Trigonal Mg6SSe5 from first principles

This crystal was built from Cd6SSe5 (P31m; itself made from CdSe by substitution) by replacing Cd by Mg.

We optimised the atoms and lattice with plane-wave r2SCAN in VASP, keeping the symmetry. We then ran the hybrid HSE06 (VASP) on the result. For comparison we relaxed it with PBEsol (VASP).

Computing times, on virtual CPUs of a shared Intel Xeon server
Method | k-points | One run
r2SCAN (VASP) | 4×4×4 | not given
PBEsol (VASP) | 4×4×4 | not given
TASK (GPAW) | 4×4×4 | 4.9 min on 2 CPUs
HLE17 (VASP) | 4×4×4 | not given
M08-HX (VASP) | 2×2×2 | not given
HSE06 (VASP) | 2×2×2 | not given
HSE06+BSE (VASP) | 5×5×5 | not given
One run is the wall time to compute the 12-atom cell from scratch, at fixed geometry with those k-points, plus any analysis of its bands, orbitals and charges, which differs between methods. The time of a method with +BSE in its name includes its semilocal bands and screening, but not the run whose gap it borrows.

The formation energy's elemental references include the S8 molecule.

Property | r2SCAN | HSE06 | PBEsol
Band gap (eV) | 3.46 | 3.78 | 2.62
Formation energy (eV/atom) | −1.504 | n/a | −1.252
Volume per atom (Å³) | 25.55 | n/a | 25.50
Bulk modulus (GPa) | 52 | n/a | 50
Harmonic-mean electron mass (m_e) | 0.225 | n/a | 0.197
Harmonic-mean hole mass (m_e) | 0.65 | n/a | 0.57

In r2SCAN the gap is direct; the valence edge is mainly Se p; the conduction edge is mainly Se s and Mg s. M08-HX typically makes a semiconductor's gap 2.1 eV too wide. The hybrid M08-HX in the program VASP disagrees on the band gap, giving 5.80 eV. TASK in the program GPAW disagrees on the band gap, giving 5.26 eV. Excitons were added by the Bethe-Salpeter equation (HSE06+BSE, in VASP), on r2SCAN bands moved rigidly to the gap of HSE06. The equation's k-mesh and limited bands can put its refractive index 5% off, or 10% near the absorption edge. HSE06's gap is often 1 to 3 eV too narrow in a wide-gap crystal, and about 1 eV in a thin film, which puts the excitons too low by as much, and an index up to 15% too high. In HSE06+BSE, the mean refractive index at 589 nm is 2.33.

At 0 K, PBEsol finds no imaginary vibration at the zone centre.

The crystal is trigonal (P31m). Its primitive cell in POSCAR format:
Mg6SSe5
1.0
7.2451 0 0
-3.6226 6.2745 0
0 0 6.7434
S Se Mg
1 5 6
Direct
0 0 0.878
0 0.3296 0.3768
0.3333 0.6667 0.8782
0.3296 0 0.3768
0.6667 0.3333 0.8782
0.6704 0.6704 0.3768
0 0 0.5133
0 0.3223 0.9946
0.3333 0.6667 0.4967
0.3223 0 0.9946
0.6667 0.3333 0.4967
0.6777 0.6777 0.9946